Relaxed structures: HfNb2CN2

Biaxial strain was applied to HfNb2CN2 in the (0001) plane. Positive strain is tensile. The atoms and the rest of the lattice relaxed, so that the only stress is the imposed one.

HfNb2CN2 (P3m1), -1.5% biaxial strain in the (0001) plane, relaxed in LDA (Quantum ESPRESSO):
{"group": "P3m1", "cell": {"a": 3.083, "c": 7.771}, "sites": [["C", "1b", "1/3", "2/3", 0.3385], ["Hf", "1c", "2/3", "1/3", 0.1675], ["N", "1a", 0, 0, 0.9959], ["N", "1c", "2/3", "1/3", 0.6684], ["Nb", "1a", 0, 0, 0.501], ["Nb", "1b", "1/3", "2/3", 0.8287]]}

HfNb2CN2 (P3m1), +1.5% biaxial strain in the (0001) plane, relaxed in LDA (Quantum ESPRESSO):
{"group": "P3m1", "cell": {"a": 3.177, "c": 7.54}, "sites": [["C", "1b", "1/3", "2/3", 0.3392], ["Hf", "1c", "2/3", "1/3", 0.1666], ["N", "1a", 0, 0, 0.9942], ["N", "1c", "2/3", "1/3", 0.67], ["Nb", "1a", 0, 0, 0.5043], ["Nb", "1b", "1/3", "2/3", 0.8257]]}

HfNb2CN2 (P3m1), +3% biaxial strain in the (0001) plane, relaxed in LDA (Quantum ESPRESSO):
{"group": "P3m1", "cell": {"a": 3.224, "c": 7.437}, "sites": [["C", "1b", "1/3", "2/3", 0.3392], ["Hf", "1c", "2/3", "1/3", 0.1665], ["N", "1a", 0, 0, 0.9936], ["N", "1c", "2/3", "1/3", 0.6708], ["Nb", "1a", 0, 0, 0.5057], ["Nb", "1b", "1/3", "2/3", 0.8242]]}

HfNb2CN2 (P3m1), +3% biaxial strain in the (0001) plane, other dimensions held, relaxed in LDA (Quantum ESPRESSO):
{"group": "P3m1", "cell": {"a": 3.224, "c": 7.641}, "sites": [["C", "1b", "1/3", "2/3", 0.3392], ["Hf", "1c", "2/3", "1/3", 0.1671], ["N", "1a", 0, 0, 0.9943], ["N", "1c", "2/3", "1/3", 0.6706], ["Nb", "1a", 0, 0, 0.5042], ["Nb", "1b", "1/3", "2/3", 0.8247]]}
